Computed properties of K3ScTa2O9 (P-3m1)

The starting structure is a calculated one from the Alexandria database (agm004673465).

Method
r2SCAN: meta-GGA DFT (our DFT code), gave the structure
PBEsol: plane-wave DFT (our DFT code), relaxed for itself
MACE-MPA-0: machine-learned potential, relaxed for itself
HSE06: hybrid DFT (our DFT code), relaxed for itself

Computing times, on virtual CPUs of a shared AMD EPYC server
Method | k-points | One run
r2SCAN (our DFT code) | 6×6×4 | 46 s on 1 CPU
r2SCAN (VASP) | 6×6×4 | not given
PBEsol (our DFT code) | 6×6×4 | 28 s on 1 CPU
mBEEF (VASP) | 6×6×4 | not given
r2SCAN+D3(BJ)-ATM (our DFT code) | 6×6×4 | 28 s on 1 CPU
HSE06 (our DFT code) | 6×6×4 | 53 s on 4 CPUs
HSE12s (our DFT code) | 6×6×4 | 52 s on 4 CPUs
MACE-MPA-0 | n/a | under 1 s on 1 CPU
One run is the wall time to compute the 15-atom cell from scratch, at fixed geometry with those k-points, plus any analysis of its bands, orbitals and charges, which differs between methods.

HSE06 tends to make a metal's bands too wide and its moments too large, so a GGA is often nearer to measurement. The density of states is a broadened average over interpolated bands, and can be 20% or more from the value at the Fermi level itself.

Structure
The crystal is trigonal (P-3m1). Its primitive cell in POSCAR format:
K3ScTa2O9
1.0
5.7311 0 0
-2.8655 4.9633 0
0 0 7.0361
O K Sc Ta
9 3 1 2
Direct
0.5 0 0
0 0.5 0
0.5 0.5 0
0.1715 0.8285 0.6753
0.8285 0.1715 0.3247
0.1715 0.3431 0.6753
0.8285 0.6569 0.3247
0.6569 0.8285 0.6753
0.3431 0.1715 0.3247
0 0 0
0.3333 0.6667 0.3352
0.6667 0.3333 0.6648
0 0 0.5
0.3333 0.6667 0.8291
0.6667 0.3333 0.1709

Properties
Property | r2SCAN | PBEsol | MACE-MPA-0 | HSE06
Formation energy (eV/atom) | −2.668 | −2.507 | n/a | −2.406
Bulk modulus (GPa) | n/a | 149 | 125 | 150
Density of states within 0.4 eV of E_F (states/eV per atom) | 0.55 | 0.56 | n/a | 0.44
Shear modulus (GPa) | n/a | 85 | 69 | 88

Stability
At 0 K, PBEsol finds no imaginary vibration at the zone centre.